Relaxed structures from a DFT study of Pd on In's site in InAs (F-43m)

They can include metastable forms and reference structures, such as a clean host or a free molecule. Learned potentials proposed many of the starting structures, and made any amorphous part.

A periodic cell (As27In26Pd, charge -1), relaxed in r2SCAN+rVV10:
54
Lattice="9.1235 0 -9.1235 0 9.1235 -9.1235 9.1235 9.1235 0" pbc="T T T"
In 12.102 12.156 -18.169
As 16.906 16.726 -16.868
As 10.499 10.519 -16.849
As 13.681 13.706 -16.724
In 6.19 9.129 -15.299
In 12.105 9.218 -15.251
In 9.2 12.163 -15.252
In 15.183 12.176 -15.192
As 10.66 7.606 -13.702
As 13.683 10.627 -13.688
As 7.633 10.652 -13.711
As 10.659 13.704 -13.69
As 16.704 13.711 -13.686
As 13.682 16.805 -13.687
In 6.063 6.122 -12.177
In 12.174 6.106 -12.155
In 9.135 9.118 -12.177
In 6.062 12.132 -12.175
In 12.185 12.174 -12.181
In 15.263 9.213 -12.121
In 18.174 12.176 -12.125
In 9.124 15.2 -12.146
As 10.65 4.557 -10.651
As 13.724 7.61 -10.652
As 10.657 10.642 -10.653
As 7.589 13.642 -10.66
As 13.683 13.71 -10.652
As 7.605 7.61 -10.639
As 4.524 10.645 -10.61
As 16.856 10.54 -10.537
As 10.472 16.728 -10.492
In 15.259 12.165 -9.194
In 9.123 6.07 -9.122
In 6.066 9.118 -9.11
In 12.184 9.115 -9.134
In 9.126 12.156 -9.121
In 6.123 15.213 -9.12
In 12.131 15.215 -9.114
Pd 9.109 18.202 -9.134
As 7.596 4.556 -7.594
As 4.53 7.612 -7.587
As 10.64 7.609 -7.608
As 7.592 10.643 -7.592
As 13.724 10.642 -7.635
As 10.665 13.638 -7.581
In 3.068 3.004 -6.063
In 6.08 6.106 -6.081
In 12.183 6.115 -6.069
In 9.114 9.117 -6.066
In 9.136 15.201 -6.093
As 4.563 4.555 -4.559
As 7.593 7.604 -4.537
As 10.613 10.651 -4.532
In 2.937 0.007 -2.942

A periodic cell (As27In26Pd, charge -1, atomic moments summing to 1.3 μB), relaxed in r2SCAN+rVV10:
54
Lattice="9.1235 0 -9.1235 0 9.1235 -9.1235 9.1235 9.1235 0" pbc="T T T"
In 12.134 12.103 -18.19
In 15.237 15.266 -18.216
As 10.574 10.488 -16.791
As 16.821 16.858 -16.83
As 13.688 13.685 -16.74
In 9.093 6.15 -15.236
In 6.107 9.129 -15.223
In 12.161 9.169 -15.208
In 9.182 12.104 -15.232
In 15.204 12.18 -15.201
In 12.168 15.191 -15.204
As 10.654 7.603 -13.683
As 7.603 10.65 -13.676
As 13.684 10.655 -13.687
As 10.633 13.686 -13.683
As 16.742 13.685 -13.685
As 13.687 16.72 -13.682
In 9.126 9.12 -12.164
In 15.201 9.157 -12.171
In 12.17 12.179 -12.166
In 15.208 15.189 -12.16
In 12.147 6.071 -12.148
In 18.208 12.104 -12.13
In 9.158 15.264 -12.137
As 13.681 7.599 -10.654
As 10.641 4.51 -10.635
As 7.61 7.588 -10.638
As 16.784 10.48 -10.589
As 4.569 10.647 -10.642
As 10.642 10.648 -10.641
As 7.61 13.723 -10.638
As 13.685 13.682 -10.625
As 10.537 16.856 -10.551
In 15.243 12.101 -9.158
Pd 9.119 0.051 -9.129
In 9.125 6.047 -9.121
In 3.007 6.148 -9.15
In 6.083 9.117 -9.12
In 12.165 9.117 -9.125
In 9.123 12.186 -9.123
As 7.612 4.509 -7.604
As 4.563 7.602 -7.592
As 10.639 7.587 -7.607
As 7.605 10.648 -7.605
As 13.674 10.645 -7.599
As 10.635 13.722 -7.609
In 3.032 3.073 -6.09
In 6.099 6.07 -6.098
In 9.122 9.118 -6.081
As 4.562 4.568 -4.559
As 7.593 7.599 -4.566
As 10.647 10.646 -4.571
In 3.021 0.004 -3.017
In 6.095 3.069 -3.026

A periodic cell (As27In26Pd, charge +1), relaxed in r2SCAN+rVV10:
54
Lattice="9.1235 0 -9.1235 0 9.1235 -9.1235 9.1235 9.1235 0" pbc="T T T"
As 13.688 13.687 -16.751
As 16.826 16.912 -16.846
As 10.614 10.397 -16.746
In 9.125 6.175 -15.236
In 9.153 12.085 -15.213
As 10.66 7.59 -13.652
As 7.601 10.63 -13.653
As 13.679 10.689 -13.691
As 10.626 13.688 -13.678
As 16.733 13.689 -13.703
As 13.677 16.7 -13.692
In 12.144 12.18 -12.154
In 15.204 15.191 -12.161
In 9.122 9.102 -12.141
As 13.633 7.581 -10.675
As 16.723 10.384 -10.653
As 10.618 4.458 -10.631
As 7.609 7.561 -10.637
As 4.591 10.627 -10.643
As 10.624 10.649 -10.643
As 7.603 13.732 -10.646
As 13.667 13.687 -10.631
As 10.519 16.911 -10.547
Pd 9.107 0.126 -9.139
In 9.117 6.024 -9.129
In 3.003 6.176 -9.114
In 15.225 6.171 -9.137
In 6.106 9.102 -9.123
In 12.124 9.101 -9.143
In 3.024 12.08 -9.097
In 15.211 12.081 -9.148
In 9.108 12.19 -9.138
As 7.617 4.459 -7.625
As 4.593 7.59 -7.585
As 10.621 7.563 -7.624
As 13.634 10.625 -7.621
As 7.602 10.65 -7.622
As 10.616 13.726 -7.626
In 6.07 0.06 -6.082
In 6.097 6.013 -6.115
In 12.152 6.065 -6.098
In 9.104 9.103 -6.122
In 6.09 12.183 -6.105
In 12.136 12.204 -6.112
In 3.093 9.11 -6.028
As 4.549 4.537 -4.573
As 7.571 7.581 -4.614
As 10.627 10.627 -4.614
In 3.038 0.059 -3.055
In 6.005 9.085 -3.12
In 6.089 3.08 -3.031
In 3.007 6.013 -3.026
In 9.116 6.169 -3.028
In 9.093 12.083 -3.042

A periodic cell (As27In26Pd, charge -3), relaxed in r2SCAN+rVV10:
54
Lattice="9.1235 0 -9.1235 0 9.1235 -9.1235 9.1235 9.1235 0" pbc="T T T"
In 12.105 12.101 -18.178
In 15.258 15.28 -18.15
As 10.479 10.496 -16.91
As 13.681 13.667 -16.758
As 16.817 16.882 -16.817
In 12.094 9.232 -15.295
In 9.204 12.099 -15.285
In 18.155 15.276 -15.261
In 15.184 12.176 -15.184
In 12.171 15.169 -15.217
In 15.233 18.206 -15.236
As 10.64 7.621 -13.731
As 13.686 10.603 -13.696
As 7.591 10.674 -13.707
As 10.625 13.668 -13.713
As 16.758 13.666 -13.682
As 13.704 16.689 -13.706
In 12.158 6.138 -12.155
In 9.122 9.139 -12.2
In 12.19 12.175 -12.206
In 15.221 15.172 -12.175
In 12.18 18.194 -12.169
In 15.284 9.237 -12.092
In 18.183 12.101 -12.101
In 9.235 15.276 -12.128
As 10.662 4.546 -10.661
As 7.61 7.602 -10.652
As 4.559 10.671 -10.669
As 10.644 10.658 -10.654
As 13.724 7.624 -10.638
As 13.707 13.664 -10.643
As 7.622 13.763 -10.639
As 10.603 16.864 -10.59
As 16.894 10.508 -10.482
In 15.273 12.106 -9.198
In 12.141 15.265 -9.231
Pd 9.146 18.157 -9.155
In 9.128 6.051 -9.127
In 6.068 9.139 -9.136
In 12.189 9.143 -9.123
In 9.129 12.212 -9.128
As 7.592 4.549 -7.595
As 4.536 7.618 -7.62
As 10.647 7.603 -7.609
As 7.61 10.656 -7.608
As 13.695 10.675 -7.59
As 10.644 13.757 -7.622
In 3.027 3.093 -6.095
In 6.1 6.139 -6.09
In 9.137 9.14 -6.061
As 4.567 4.605 -4.561
As 7.619 7.625 -4.526
As 10.671 10.665 -4.549
In 6.111 3.093 -3.024

A periodic cell (As27In26Pd, charge -2, atomic moments summing to 0.7 μB), relaxed in r2SCAN+rVV10:
54
Lattice="9.1235 0 -9.1235 0 9.1235 -9.1235 9.1235 9.1235 0" pbc="T T T"
In 12.101 12.134 -18.17
In 15.249 15.228 -18.202
As 10.499 10.523 -16.861
As 16.863 16.776 -16.846
As 13.676 13.688 -16.733
In 12.098 9.216 -15.265
In 9.197 12.137 -15.259
In 15.286 18.216 -15.275
In 15.18 12.174 -15.184
In 12.18 15.211 -15.193
In 18.212 15.221 -15.234
As 10.649 7.603 -13.713
As 13.682 10.612 -13.689
As 7.614 10.653 -13.708
As 10.642 13.688 -13.694
As 16.721 13.692 -13.679
As 13.684 16.769 -13.686
In 12.169 6.114 -12.156
In 9.131 9.122 -12.185
In 6.078 12.152 -12.163
In 12.188 12.173 -12.189
In 15.192 15.217 -12.175
In 15.268 9.217 -12.109
In 18.178 12.146 -12.115
In 9.168 15.225 -12.129
In 12.089 18.216 -12.09
As 10.653 4.554 -10.654
As 10.655 10.642 -10.652
As 7.604 7.606 -10.642
As 13.726 7.608 -10.644
As 4.53 10.651 -10.631
As 7.599 13.678 -10.65
As 13.689 13.692 -10.643
As 16.855 10.542 -10.525
As 10.511 16.779 -10.514
In 15.262 12.143 -9.194
In 12.127 15.227 -9.158
In 9.124 6.063 -9.121
In 6.058 9.123 -9.117
In 12.192 9.121 -9.126
In 9.126 12.168 -9.121
Pd 9.11 18.216 -9.132
As 7.593 4.554 -7.591
As 4.526 7.607 -7.597
As 10.644 7.605 -7.603
As 7.593 10.643 -7.594
As 13.719 10.649 -7.614
As 10.654 13.674 -7.591
In 3.054 3.025 -6.074
In 6.086 6.114 -6.082
In 9.12 9.122 -6.058
As 4.564 4.567 -4.559
As 7.602 7.605 -4.528
As 10.634 10.653 -4.534

A periodic cell (As27In26Pd, atomic moments summing to 0.7 μB), relaxed in r2SCAN+rVV10:
54
Lattice="9.1235 0 -9.1235 0 9.1235 -9.1235 9.1235 9.1235 0" pbc="T T T"
In 12.126 12.115 -18.196
As 16.847 16.811 -16.865
As 10.554 10.469 -16.8
As 13.678 13.694 -16.739
In 9.121 6.123 -15.234
In 12.153 9.165 -15.209
In 9.179 12.123 -15.231
In 15.193 12.175 -15.217
As 10.657 7.59 -13.686
As 7.619 10.635 -13.683
As 13.673 10.659 -13.696
As 10.64 13.697 -13.688
As 16.714 13.694 -13.699
As 13.677 16.754 -13.693
In 9.13 9.103 -12.163
In 15.188 9.152 -12.189
In 12.159 12.177 -12.172
In 15.193 15.217 -12.174
In 18.193 12.126 -12.15
As 13.672 7.59 -10.674
As 10.637 10.644 -10.652
As 7.59 13.683 -10.657
As 10.629 4.501 -10.642
As 7.605 7.583 -10.641
As 16.782 10.463 -10.599
As 4.556 10.628 -10.626
As 13.676 13.693 -10.646
As 10.492 16.809 -10.536
In 15.231 12.119 -9.17
In 9.117 6.042 -9.129
In 3.002 6.128 -9.123
In 15.222 6.122 -9.135
In 6.082 9.101 -9.115
In 12.149 9.101 -9.147
Pd 18.233 9.148 -9.139
In 9.113 12.171 -9.133
As 7.607 4.502 -7.613
As 4.553 7.593 -7.589
As 10.627 7.584 -7.62
As 7.593 10.643 -7.611
As 13.672 10.627 -7.633
As 10.636 13.68 -7.607
In 6.127 0.035 -6.131
In 6.08 6.049 -6.103
In 12.165 6.092 -6.086
In 9.1 9.101 -6.098
In 12.157 12.159 -6.092
As 4.553 4.536 -4.569
As 7.569 7.586 -4.581
As 10.612 10.632 -4.581
In 2.984 0.034 -3.003
In 6.074 3.035 -3.042
In 3.024 6.05 -3.037
In 9.111 6.117 -3.035

A periodic cell (As27In26Pd, atomic moments summing to 2 μB), relaxed in r2SCAN+rVV10:
54
Lattice="9.1235 0 -9.1235 0 9.1235 -9.1235 9.1235 9.1235 0" pbc="T T T"
In 15.222 15.233 -18.229
As 10.512 10.53 -16.857
As 16.785 16.811 -16.782
As 13.67 13.668 -16.735
In 9.111 6.112 -15.216
In 12.128 9.156 -15.24
In 9.12 12.13 -15.235
In 15.201 12.17 -15.201
As 10.644 7.61 -13.687
As 7.6 10.644 -13.67
As 13.683 10.64 -13.686
As 10.637 13.666 -13.7
As 16.731 13.671 -13.674
As 13.684 16.706 -13.685
In 6.09 6.076 -12.156
In 12.175 6.098 -12.166
In 9.128 9.123 -12.156
In 12.169 12.169 -12.167
In 9.144 15.233 -12.153
In 15.242 9.157 -12.129
As 10.648 4.566 -10.649
As 7.606 7.6 -10.638
As 13.692 7.612 -10.641
As 4.569 10.644 -10.647
As 10.645 10.648 -10.642
As 7.612 13.705 -10.637
As 13.698 13.67 -10.637
As 10.587 16.81 -10.586
As 16.849 10.542 -10.521
In 6.115 3.013 -9.115
In 3.028 6.11 -9.135
In 9.124 6.077 -9.12
In 6.084 9.124 -9.12
In 12.164 9.125 -9.122
In 9.123 12.171 -9.122
Pd 9.119 18.179 -9.129
As 7.598 4.565 -7.595
As 4.556 7.61 -7.603
As 10.641 7.601 -7.605
As 7.602 10.648 -7.604
As 13.678 10.644 -7.598
As 10.636 13.703 -7.609
In 6.09 0.013 -6.082
In 3.037 3.067 -6.089
In 6.077 6.097 -6.072
In 12.159 6.072 -6.088
In 9.122 9.125 -6.086
As 4.562 4.565 -4.56
As 7.605 7.611 -4.556
As 10.647 10.646 -4.574
In 3.036 0.014 -3.037
In 0.006 3.014 -3.012
In 6.09 3.067 -3.029
In 3.007 3.008 -0.004

A periodic cell (As64In63Pd, charge -1), relaxed in r2SCAN+rVV10:
128
Lattice="-12.1647 0 12.1647 0 12.1647 12.1647 -12.1647 12.1647 0" pbc="T T T"
In -15.072 12.158 2.924
In -6.102 9.142 3.038
In -9.107 6.056 3.053
As -10.623 10.647 4.538
As -13.641 13.692 4.521
As -4.553 4.556 4.557
As -7.599 7.595 4.566
In -6.08 0.002 6.084
In -12.16 6.091 6.082
In -6.079 6.073 6.085
In -15.199 9.142 6.069
In -9.12 9.138 6.074
In -12.148 12.156 6.055
In -15.189 15.182 6.053
As -7.608 4.556 7.61
As -10.631 7.607 7.601
As -4.559 7.596 7.603
As -7.59 10.642 7.603
As -13.674 10.653 7.601
As -16.726 13.689 7.608
As -10.637 13.685 7.589
As -13.688 16.71 7.589
In -9.131 6.078 9.137
In -18.266 9.144 9.133
In -12.161 9.121 9.121
In -6.056 9.142 9.132
In -15.204 12.162 9.127
In -9.111 12.171 9.116
In -18.284 15.179 9.145
In -12.157 15.203 9.116
In -15.215 18.221 9.116
In -12.172 21.281 9.139
As -10.65 4.548 10.647
As -13.686 7.605 10.644
As -7.593 7.61 10.635
As -10.637 10.648 10.639
As -4.513 10.654 10.63
As -13.683 13.69 10.646
As -7.582 13.684 10.64
As -16.744 16.707 10.642
As -10.639 16.722 10.644
As -13.695 19.731 10.629
As -16.732 10.654 10.656
As -19.821 13.685 10.688
In -6.044 12.156 12.149
In -18.246 6.092 12.165
In -12.164 6.072 12.164
In -6.081 6.09 12.165
In -15.209 9.122 12.168
In -9.118 9.122 12.164
In -18.28 12.156 12.182
In -12.164 12.163 12.165
In -21.359 15.193 12.246
In -15.214 15.202 12.173
In -9.11 15.201 12.159
In -12.161 18.248 12.167
In -15.155 21.3 12.16
In -9.169 21.304 12.171
Pd -12.171 24.302 12.161
As -13.485 22.801 13.529
As -22.943 13.578 13.585
As -4.503 13.685 13.644
As -13.677 4.548 13.683
As -16.732 7.609 13.697
As -10.642 7.604 13.686
As -13.69 10.648 13.692
As -19.81 10.654 13.704
As -7.594 10.654 13.674
As -16.743 13.684 13.691
As -10.643 13.69 13.685
As -19.77 16.74 13.689
As -13.684 16.722 13.688
As -7.58 16.707 13.689
As -10.626 19.733 13.704
As -16.712 19.782 13.678
In -15.195 6.077 15.194
In -12.165 9.122 15.21
In -6.061 9.143 15.199
In -15.214 12.17 15.216
In -9.122 12.162 15.204
In -21.345 12.253 15.164
In -24.247 15.209 15.162
In -18.26 15.215 15.217
In -12.168 15.203 15.216
In -6.041 15.178 15.187
In -21.272 18.269 15.22
In -15.204 18.254 15.207
In -12.149 21.283 15.192
As -13.695 7.607 16.73
As -16.732 10.642 16.731
As -10.652 10.653 16.731
As -19.769 13.681 16.726
As -13.689 13.685 16.743
As -7.599 13.688 16.724
As -22.797 16.75 16.735
As -16.727 16.736 16.725
As -10.638 16.71 16.744
As -19.751 19.805 16.737
As -13.682 19.774 16.725
As -16.672 22.848 16.677
In -12.167 6.088 18.246
In -18.247 12.18 18.246
In -21.274 15.216 18.238
In -18.246 18.257 18.248
In -15.202 9.138 18.26
In -9.127 9.142 18.262
In -12.177 12.158 18.277
In -15.218 15.216 18.258
In -9.136 15.181 18.278
As -13.699 10.647 19.795
As -16.724 13.679 19.767
As -10.684 13.693 19.811
As -19.764 16.736 19.771
As -13.694 16.752 19.758
As -22.807 19.77 19.768
As -16.74 19.805 19.759
As -19.819 22.849 19.819
In -15.147 12.251 21.329
In -18.23 15.215 21.277
In -12.245 15.213 21.331
In -21.285 18.254 21.291
In -15.22 18.269 21.275
In -9.254 12.159 21.408
As -16.723 16.741 22.806
As -19.78 19.784 22.818
As -13.555 13.584 22.904
As -23.007 22.803 22.966
In -15.136 15.196 24.25

A periodic cell (As64In63Pd, charge +1), relaxed in r2SCAN+rVV10:
128
Lattice="-12.1647 0 12.1647 0 12.1647 12.1647 -12.1647 12.1647 0" pbc="T T T"
In -3.025 0.056 3.029
In -3.022 6.036 3.02
In -9.138 6.121 3.029
In -6.061 9.101 3.045
In -12.159 9.233 3.007
In -12.128 15.133 3.023
As -4.562 4.55 4.559
As -7.601 7.603 4.565
As -10.614 10.648 4.593
As -13.673 13.686 4.59
In -6.082 0.027 6.083
In -3.034 3.066 6.1
In -12.173 6.099 6.077
In -6.086 6.077 6.08
In -15.194 9.142 6.095
In -9.121 9.1 6.107
In -3.047 9.097 6.054
In -12.148 12.16 6.107
In -6.085 12.15 6.081
In -9.115 15.22 6.108
As -7.606 4.549 7.604
As -10.647 7.58 7.626
As -4.57 7.601 7.595
As -13.673 10.646 7.625
As -7.608 10.639 7.607
As -16.718 13.691 7.614
As -10.641 13.697 7.617
As -13.676 16.748 7.621
In -9.14 0.055 9.137
In -6.068 3.065 9.133
In -9.147 6.036 9.143
In -15.204 6.081 9.127
In -3.033 6.12 9.132
In -18.237 9.143 9.138
In -12.162 9.112 9.139
In -6.109 9.098 9.119
In -15.193 12.172 9.137
In -9.127 12.165 9.126
In -12.16 15.22 9.136
In -6.098 15.215 9.123
As -7.629 7.578 10.647
As -10.646 10.646 10.646
As -4.593 10.648 10.611
As -7.618 13.697 10.642
As -13.681 19.822 10.646
As -10.664 4.481 10.661
As -13.676 7.581 10.655
As -16.705 10.646 10.658
As -19.744 13.683 10.659
As -13.678 13.696 10.652
As -16.709 16.747 10.654
As -10.654 16.755 10.654
In -6.107 12.16 12.147
In -3.014 15.129 12.132
Pd -12.166 0.158 12.165
In -12.166 6.043 12.165
In -18.253 6.099 12.159
In -6.076 6.098 12.17
In -15.19 9.113 12.169
In -9.14 9.113 12.162
In -21.331 9.236 12.176
In -3 9.234 12.151
In -18.224 12.159 12.182
In -12.165 12.167 12.165
In -21.316 15.129 12.199
In -15.194 15.219 12.17
In -9.137 15.221 12.16
In -12.166 18.295 12.165
As -13.56 23.009 13.564
As -13.666 4.481 13.67
As -16.704 7.581 13.684
As -10.654 7.58 13.676
As -13.684 10.646 13.684
As -7.624 10.646 13.673
As -19.741 10.65 13.717
As -22.817 13.457 13.687
As -16.714 13.696 13.689
As -10.652 13.696 13.678
As -4.586 13.682 13.673
As -19.777 16.708 13.691
As -7.622 16.749 13.676
As -13.677 16.754 13.676
As -16.695 19.824 13.673
As -10.652 19.827 13.682
In -9.122 6.085 15.207
In -12.168 9.113 15.19
In -6.09 9.145 15.194
In -15.204 12.165 15.204
In -9.137 12.172 15.193
In -18.224 15.22 15.213
In -12.17 15.221 15.193
In -6.1 15.229 15.195
In -15.19 18.284 15.193
In -21.216 12.173 15.284
As -13.682 7.578 16.702
As -16.724 10.64 16.722
As -10.656 10.646 16.706
As -13.689 13.697 16.712
As -7.612 13.69 16.717
As -22.801 16.711 16.722
As -10.655 16.75 16.709
As -16.712 16.766 16.719
As -19.764 19.778 16.728
As -13.675 19.823 16.699
As -16.71 22.815 16.713
As -19.727 13.724 16.768
In -9.134 9.144 18.237
In -12.183 12.161 18.223
In -15.209 15.216 18.23
In -9.135 15.23 18.228
In -12.158 6.099 18.255
In -18.244 18.263 18.251
As -13.718 10.646 19.734
As -16.768 13.718 19.726
As -10.657 13.684 19.741
As -13.69 16.711 19.775
As -19.774 16.766 19.785
As -22.818 19.822 19.798
As -16.725 19.777 19.772
As -19.782 22.814 19.784
In -15.278 12.171 21.212
In -12.175 9.232 21.323
In -12.201 15.133 21.307
In -21.3 18.284 21.306
As -13.676 13.457 22.811
As -16.716 16.708 22.808
As -19.798 19.825 22.823
As -22.938 23.009 22.93

A periodic cell (As64In63Pd, atomic moments summing to 0.7 μB), relaxed in r2SCAN+rVV10:
128
Lattice="-12.1647 0 12.1647 0 12.1647 12.1647 -12.1647 12.1647 0" pbc="T T T"
In -2.97 0.025 2.98
In -9.124 6.086 3.04
In -6.083 9.116 3.041
In -12.157 9.172 3.017
As -4.557 4.547 4.556
As -7.6 7.593 4.566
As -10.62 10.645 4.564
As -13.655 13.684 4.556
In -6.082 0.013 6.082
In -12.167 6.092 6.079
In -6.084 6.066 6.081
In -15.195 9.138 6.083
In -9.121 9.115 6.087
In -3.046 9.114 6.074
In -12.147 12.153 6.082
In -6.084 12.159 6.08
In -15.193 15.202 6.077
As -7.609 4.546 7.609
As -10.639 7.59 7.612
As -4.568 7.593 7.597
As -13.674 10.646 7.613
As -7.602 10.637 7.603
As -16.722 13.686 7.611
As -10.638 13.688 7.602
As -13.682 16.725 7.605
In -15.211 6.089 9.119
In -9.141 6.052 9.14
In -3.043 6.085 9.123
In -18.251 9.139 9.136
In -12.161 9.113 9.13
In -6.086 9.115 9.122
In -15.199 12.163 9.131
In -9.119 12.165 9.121
In -18.259 15.199 9.139
In -12.158 15.207 9.126
In -9.194 0.024 9.187
As -13.68 7.59 10.65
As -7.613 7.59 10.64
As -10.642 10.644 10.642
As -4.557 10.647 10.617
As -13.681 13.689 10.648
As -7.599 13.687 10.641
As -16.727 16.723 10.648
As -10.647 16.734 10.649
As -13.689 19.773 10.637
As -10.658 4.509 10.654
As -16.717 10.646 10.657
As -19.783 13.679 10.675
In -6.075 12.154 12.147
Pd -12.169 0.058 12.162
In -18.25 6.091 12.162
In -12.165 6.054 12.165
In -6.079 6.091 12.166
In -15.2 9.113 12.169
In -9.129 9.115 12.163
In -21.329 9.181 12.171
In -2.999 9.182 12.154
In -18.252 12.152 12.183
In -12.164 12.162 12.165
In -21.335 15.158 12.222
In -15.204 15.206 12.171
In -9.123 15.207 12.161
In -12.164 18.267 12.165
As -22.871 13.516 13.642
As -13.529 22.901 13.551
As -13.671 4.509 13.675
As -16.718 7.591 13.691
As -10.648 7.589 13.681
As -19.775 10.647 13.709
As -13.687 10.644 13.688
As -7.61 10.647 13.674
As -16.73 13.687 13.69
As -10.648 13.689 13.682
As -4.545 13.681 13.657
As -19.773 16.721 13.691
As -13.681 16.733 13.682
As -7.602 16.725 13.683
As -16.704 19.799 13.675
As -10.64 19.777 13.691
In -15.19 6.052 15.189
In -12.167 9.114 15.2
In -6.075 9.143 15.196
In -21.275 12.209 15.227
In -15.21 12.165 15.21
In -9.13 12.164 15.199
In -24.269 15.167 15.176
In -18.242 15.214 15.216
In -12.169 15.207 15.206
In -6.072 15.199 15.19
In -21.278 18.259 15.215
In -15.197 18.265 15.199
As -13.69 7.589 16.716
As -16.729 10.637 16.724
As -10.655 10.646 16.719
As -19.746 13.7 16.749
As -13.69 13.688 16.728
As -7.607 13.687 16.72
As -22.798 16.727 16.729
As -16.719 16.748 16.722
As -10.646 16.727 16.726
As -19.756 19.79 16.734
As -13.679 19.794 16.712
As -16.691 22.828 16.697
In -12.182 12.154 18.25
In -15.213 15.214 18.244
In -12.163 6.091 18.251
In -9.132 9.14 18.251
In -21.275 15.216 18.257
In -9.137 15.202 18.253
In -18.244 18.257 18.25
As -16.752 13.698 19.741
As -13.713 10.644 19.764
As -10.673 13.685 19.776
As -19.768 16.748 19.78
As -13.691 16.729 19.766
As -22.815 19.794 19.786
As -16.732 19.788 19.767
As -19.798 22.828 19.801
In -12.175 9.175 21.314
In -15.222 12.212 21.264
In -18.246 15.213 21.284
In -12.225 15.168 21.319
In -21.293 18.266 21.299
As -13.626 13.521 22.849
As -16.719 16.723 22.808
As -19.787 19.799 22.82
As -22.964 22.902 22.947
In -15.159 15.159 24.272

A periodic cell (As64In63Pd, charge -1), relaxed in r2SCAN+rVV10:
128
Lattice="-12.1647 0 12.1647 0 12.1647 12.1647 -12.1647 12.1647 0" pbc="T T T"
In -6.118 9.14 3.029
In -9.211 12.194 2.981
As -4.556 4.556 4.56
As -7.603 7.592 4.561
As -10.643 10.634 4.554
As -13.686 13.695 4.558
In -12.159 6.086 6.081
In -6.081 6.067 6.083
In -0.005 6.084 6.084
In -15.203 9.134 6.071
In -9.115 9.124 6.079
In -3.043 9.133 6.093
In -12.16 12.169 6.065
In -15.21 15.188 6.085
As -7.609 4.554 7.609
As -10.639 7.607 7.605
As -4.559 7.591 7.604
As -7.588 10.642 7.605
As -13.681 10.653 7.599
As -16.743 13.684 7.615
As -10.635 13.683 7.597
As -13.688 16.718 7.602
In -15.211 6.097 9.119
In -9.121 6.082 9.132
In -12.165 9.13 9.121
In -6.051 9.132 9.133
In -15.212 12.163 9.125
In -9.111 12.169 9.121
In -18.285 15.178 9.147
In -12.157 15.202 9.121
In -15.208 18.231 9.133
As -10.651 4.566 10.643
As -13.686 7.614 10.646
As -7.592 7.612 10.644
As -10.637 10.649 10.642
As -13.686 13.685 10.644
As -7.582 13.683 10.643
As -16.742 16.711 10.648
As -10.637 16.722 10.644
As -13.671 19.763 10.63
As -4.514 10.649 10.65
As -16.742 10.654 10.65
As -19.829 13.667 10.659
In -15.146 3.02 12.134
In -9.209 2.993 12.199
In -18.246 6.083 12.161
In -12.167 6.084 12.169
In -15.216 9.132 12.164
In -9.113 9.133 12.169
Pd -24.284 12.177 12.161
In -18.284 12.164 12.173
In -12.164 12.165 12.165
In -6.044 12.169 12.164
In -15.214 15.197 12.172
In -9.112 15.2 12.16
In -18.245 18.25 12.169
In -12.164 18.245 12.166
In -15.108 21.336 12.185
As -23.01 13.643 13.633
As -13.52 22.931 13.592
As -13.692 4.579 13.697
As -16.743 7.619 13.688
As -10.642 7.614 13.684
As -19.826 10.645 13.671
As -13.688 10.648 13.688
As -7.585 10.655 13.681
As -16.743 13.681 13.689
As -10.64 13.685 13.686
As -4.516 13.684 13.68
As -19.792 16.715 13.674
As -13.688 16.72 13.687
As -7.588 16.714 13.686
As -16.692 19.79 13.665
As -10.64 19.763 13.685
In -15.213 6.097 15.204
In -9.112 6.099 15.207
In -12.162 9.131 15.213
In -15.214 12.168 15.21
In -9.117 12.164 15.208
In -24.315 15.237 15.226
In -18.263 15.213 15.206
In -12.169 15.201 15.212
In -6.056 15.183 15.195
In -9.122 18.231 15.2
In -15.205 18.254 15.203
In -18.217 21.299 15.2
In -12.182 21.305 15.173
In -15.126 24.29 15.155
As -13.69 7.612 16.731
As -16.739 10.642 16.725
As -10.644 10.653 16.734
As -19.792 13.674 16.701
As -13.69 13.683 16.734
As -7.596 13.686 16.728
As -16.731 16.731 16.722
As -10.641 16.717 16.733
As -22.791 16.753 16.741
As -19.75 19.786 16.717
As -13.681 19.771 16.721
As -16.702 22.829 16.71
In -18.245 12.175 18.247
In -21.277 15.211 18.244
In -18.243 18.26 18.247
In -18.244 24.317 18.244
In -12.172 12.165 18.269
In -15.21 15.214 18.251
In -9.131 15.184 18.263
In -21.277 21.295 18.251
As -22.79 19.746 19.746
As -13.676 10.631 19.789
As -16.693 13.673 19.79
As -10.654 13.682 19.793
As -19.749 16.723 19.767
As -13.688 16.736 19.767
As -16.726 19.786 19.765
As -19.778 22.824 19.776
In -18.223 15.21 21.289
In -12.196 15.191 21.314
In -21.277 18.245 21.286
In -24.267 21.275 21.288
In -18.264 21.296 21.287
In -21.367 24.259 21.338
In -15.113 12.197 21.352
As -16.708 16.729 22.815
As -19.772 19.771 22.813
As -13.534 13.62 22.941
As -22.953 22.861 22.878
In -21.356 21.311 24.268
